Tetragonal YHfGe from first principles

This crystal was built from YZrGe (P4/nmm) by replacing Zr by Hf.

Method
We optimised the atoms and lattice with plane-wave r2SCAN, keeping the symmetry. For comparison we relaxed it with the hybrid HSE06.

Computing times, on virtual CPUs of a shared AMD EPYC server
Method | k-points | One run
r2SCAN | 9×9×5 | 43 s on 1 CPU
r2SCAN+SOC | 9×9×5 | 2.3 min on 1 CPU
HSE06 | 7×7×4 | 47 s on 4 CPUs
HISS+SOC | 7×7×4 | 4.4 min on 16 CPUs
One run is the wall time to compute the 6-atom cell from scratch, at fixed geometry with those k-points, plus any analysis of its bands, orbitals and charges, which differs between methods.

The plasma energy is the unscreened one, from the bands' slopes on the Fermi surface, which was sampled on a fine grid of its own, and not on the k-mesh. It is not the plasmon's energy, which is shifted by transitions between bands. Among metals that have been measured, Drude fits to optical data mostly come within 10% of such values for simple and noble metals. They are up to about 40% lower for transition metals and their compounds, and lower still for strongly correlated ones. The mean over directions is a root mean square, and can be far from the value in any one direction: here the values in the basal plane and along c differ by a factor of up to 2.2. Spin-orbit coupling can matter with Hf: in tests on metals with 5d elements, it lowered the plasma energy by 5% typically and 17% at most. The resistivity is only the part that phonons cause in a perfect, ordered crystal, by the Boltzmann equation with harmonic phonons and no thermal expansion. In tests, half of 74 compounds measured 1.1 to 2 times r2SCAN's value, or 1.2 to 2.1 times PBEsol's, in part from their defects. A quarter measured more, carbides often several times as much, and a few about a third less than was computed. Spin-orbit coupling is left out, and can matter with Hf: in tests with Ta, W, Re, Ir and Pt, leaving it out put the resistivity 4 to 36% low. The mean over directions is the inverse of the mean conductivity, and is near a polycrystal's value. HSE06 tends to make a metal's bands too wide and its moments too large, so a GGA is often nearer to measurement.

Structure
The crystal is tetragonal (P4/nmm). Its primitive cell in POSCAR format:
YHfGe
1.0
4.1753 0 0
0 4.1753 0
0 0 7.8525
Ge Y Hf
2 2 2
Direct
0.5 0 0.7406
0 0.5 0.2594
0.5 0 0.3451
0 0.5 0.6549
0 0 0
0.5 0.5 0

Properties
Method | Formation energy (eV/atom) | Volume per atom (Å³) | Resistivity from phonons at 300 K (mean over directions), in μΩ cm | Drude plasma energy (mean over directions), in eV
r2SCAN | −0.759 | 22.82 | 52.5 | 2.87
HSE06 | −0.756 | 22.91 | n/a | n/a

It has no band gap in r2SCAN, and the states at the Fermi level are mainly Hf d and Y d. It has none in HSE06 or HISS+SOC either.

Stability
At 0 K, r2SCAN finds no imaginary vibration in a supercell of 108 atoms.